Relaxed structures: CoPt3Ni2Si3

In CoPt3Ni2Si3, every Pt atom was replaced by Pd or Ir. Each began in the structure of CoPt3Ni2Si3, and the atoms and the lattice relaxed within its symmetry.

CoPt3Ni2Si3 (P3m1), unstable to distortion according to a learned potential, relaxed in r2SCAN (VASP):
{"group": "P3m1", "cell": {"a": 3.833, "c": 9.972}, "sites": [["Co", "1b", "1/3", "2/3", 0.6775], ["Ni", "1a", 0, 0, 0.0963], ["Ni", "1c", "2/3", "1/3", 0.2454], ["Pt", "1b", "1/3", "2/3", 0.4065], ["Pt", "1b", "1/3", "2/3", 0.9294], ["Pt", "1c", "2/3", "1/3", 0.5731], ["Si", "1a", 0, 0, 0.3221], ["Si", "1a", 0, 0, 0.7313], ["Si", "1c", "2/3", "1/3", 0.0185]]}

CoPt3Ni2Si3 (P3m1), unstable to distortion according to a learned potential, relaxed in PBEsol (VASP):
{"group": "P3m1", "cell": {"a": 3.833, "c": 9.828}, "sites": [["Co", "1b", "1/3", "2/3", 0.6758], ["Ni", "1a", 0, 0, 0.0953], ["Ni", "1c", "2/3", "1/3", 0.2469], ["Pt", "1b", "1/3", "2/3", 0.407], ["Pt", "1b", "1/3", "2/3", 0.9287], ["Pt", "1c", "2/3", "1/3", 0.5717], ["Si", "1a", 0, 0, 0.3243], ["Si", "1a", 0, 0, 0.7331], ["Si", "1c", "2/3", "1/3", 0.0172]]}

CoPd3Ni2Si3 (P3m1), unstable to distortion according to a learned potential, relaxed in PBEsol (VASP):
{"group": "P3m1", "cell": {"a": 3.813, "c": 9.839}, "sites": [["Co", "1b", "1/3", "2/3", 0.6733], ["Ni", "1a", 0, 0, 0.0956], ["Ni", "1c", "2/3", "1/3", 0.2506], ["Pd", "1b", "1/3", "2/3", 0.4058], ["Pd", "1b", "1/3", "2/3", 0.9285], ["Pd", "1c", "2/3", "1/3", 0.5664], ["Si", "1a", 0, 0, 0.3244], ["Si", "1a", 0, 0, 0.7337], ["Si", "1c", "2/3", "1/3", 0.0217]]}

CoIr3Ni2Si3 (P3m1), spin-polarized, unstable to distortion according to a learned potential, relaxed in r2SCAN (VASP):
{"group": "P3m1", "cell": {"a": 3.816, "c": 9.755}, "sites": [["Co", "1b", "1/3", "2/3", 0.6665], ["Ir", "1b", "1/3", "2/3", 0.405], ["Ir", "1b", "1/3", "2/3", 0.92], ["Ir", "1c", "2/3", "1/3", 0.579], ["Ni", "1a", 0, 0, 0.0931], ["Ni", "1c", "2/3", "1/3", 0.2422], ["Si", "1a", 0, 0, 0.3276], ["Si", "1a", 0, 0, 0.7559], ["Si", "1c", "2/3", "1/3", 0.0106]]}

CoIr3Ni2Si3 (P3m1), spin-polarized, unstable to distortion according to a learned potential, relaxed in PBEsol (VASP):
{"group": "P3m1", "cell": {"a": 3.814, "c": 9.617}, "sites": [["Co", "1b", "1/3", "2/3", 0.6666], ["Ir", "1b", "1/3", "2/3", 0.4069], ["Ir", "1b", "1/3", "2/3", 0.9209], ["Ir", "1c", "2/3", "1/3", 0.5718], ["Ni", "1a", 0, 0, 0.0939], ["Ni", "1c", "2/3", "1/3", 0.2456], ["Si", "1a", 0, 0, 0.3305], ["Si", "1a", 0, 0, 0.7534], ["Si", "1c", "2/3", "1/3", 0.0105]]}
